Relaxed structures: LiLa2AgO2Se2

In LiLa2AgO2Se2, a fraction x of the Ag atoms was replaced by Au. Every composition used one cell of 16 atoms with 2 of these sites, and the atoms and the lattice relaxed.

Li2La4AgAuO4Se4 (I-42m), relaxed in PBEsol (VASP):
{"group": "I-42m", "cell": {"a": 5.767, "c": 17.989}, "sites": [["Ag", "2b", 0, 0, 0.5], ["Au", "2a", 0, 0, 0], ["La", "8i", 0.2486, 0.2486, 0.8169], ["Li", "4c", 0, 0.5, 0], ["O", "4d", 0, 0.5, 0.25], ["O", "4e", 0, 0, 0.2507], ["Se", "8i", 0.2496, 0.2496, 0.5929]]}

Li2La4AgAuO4Se4 (I-42m), relaxed in r2SCAN (VASP):
{"group": "I-42m", "cell": {"a": 5.822, "c": 18.335}, "sites": [["Ag", "2b", 0, 0, 0.5], ["Au", "2a", 0, 0, 0], ["La", "8i", 0.2486, 0.2486, 0.8158], ["Li", "4c", 0, 0.5, 0], ["O", "4d", 0, 0.5, 0.25], ["O", "4e", 0, 0, 0.2507], ["Se", "8i", 0.2499, 0.2499, 0.5922]]}

LiLa2AuO2Se2 (P-4m2), relaxed in HSE06 (VASP):
{"group": "P-4m2", "cell": {"a": 4.11, "c": 9.124}, "sites": [["Au", "1b", 0.5, 0.5, 0], ["La", "2g", 0, 0.5, 0.6315], ["Li", "1a", 0, 0, 0], ["O", "1c", 0.5, 0.5, 0.5], ["O", "1d", 0, 0, 0.5], ["Se", "2g", 0, 0.5, 0.1843]]}
